Trigonal NiGaSb from first principles

This crystal was modelled from NiSnSb (R-3m) by replacing Sn by Ga.

Method
r2SCAN: meta-GGA DFT (our DFT code), gave the structure
PBEsol: plane-wave DFT (our DFT code), relaxed for itself

Computing times, on virtual CPUs of a shared AMD EPYC server
Method | k-points | One run
r2SCAN (our DFT code) | 10×10×10 | 86 s on 1 CPU
PBEsol (our DFT code) | 10×10×10 | 46 s on 1 CPU
SCAN+rVV10 (VASP) | 10×10×10 | not given
SCAN (VASP) | 10×10×10 | not given
HSE06 (our DFT code) | 8×8×8 | 48 s on 8 CPUs
HISS+SOC (our DFT code) | 8×8×8 | 2.1 min on 16 CPUs
PBEsol+DMFT (w2dynamics) | 10×10×10 | not given
One run is the wall time to compute the 6-atom cell from scratch, at fixed geometry with those k-points, plus any analysis of its bands, orbitals and charges, which differs between methods. DMFT's k-points and times are for primitive cells, which can have fewer atoms, and one run covers its bands and all the iterations of its loop.

The properties listed below are for a state with no moment on Ni. The plasma energy is the unscreened one, from the bands' slopes on the Fermi surface, which was sampled on a fine grid of its own, and not on the k-mesh. It is not the plasmon's energy, which is shifted by transitions between bands. Among metals that have been measured, Drude fits to optical data mostly come within 10% of such values for simple and noble metals. They are up to about 40% lower for transition metals and their compounds, and lower still for strongly correlated ones. The mean over directions is a root mean square. The resistivity is only the part that phonons cause in a perfect, ordered crystal, by the Boltzmann equation with harmonic phonons and no thermal expansion. In tests, half of 74 compounds measured 1.1 to 2 times r2SCAN's value, or 1.2 to 2.1 times PBEsol's, in part from their defects. A quarter measured more, carbides often several times as much, and a few about a third less than was computed. The mean over directions is the inverse of the mean conductivity, and is near a polycrystal's value.

Structure
Trigonal, R-3m (No. 166, hexagonal axes), with a = 4.222 Å, c = 20.827 Å
Ni 6c (0, 0, 0.2524)
Ga 6c (0, 0, 0.3679)
Sb 6c (0, 0, 0.1169)

Stability
At 0 K, r2SCAN finds no imaginary vibration in a supercell of 384 atoms.

Properties
Property | r2SCAN | PBEsol
Formation energy (eV/atom) | −0.190 | −0.233
Volume per atom (Å³) | 17.86 | 17.64
Resistivity from phonons at 300 K (mean over directions), in μΩ cm | 15.9 | 15.1
Drude plasma energy (mean over directions), in eV | 5.90 | 5.87

It has no band gap in r2SCAN. It has none in HSE06 or HISS+SOC either. Dynamical mean-field theory (PBEsol+DMFT in w2dynamics; U = 8.5 eV and J = 0.93 eV on Ni d; a static U of 2 eV on Sb p) describes the paramagnet at 600 K. Such results depend on U and J, and some true Mott insulators stay metals. The paramagnet is a Fermi liquid. It has a mass enhancement of 1.1 and no large unscreened d moment.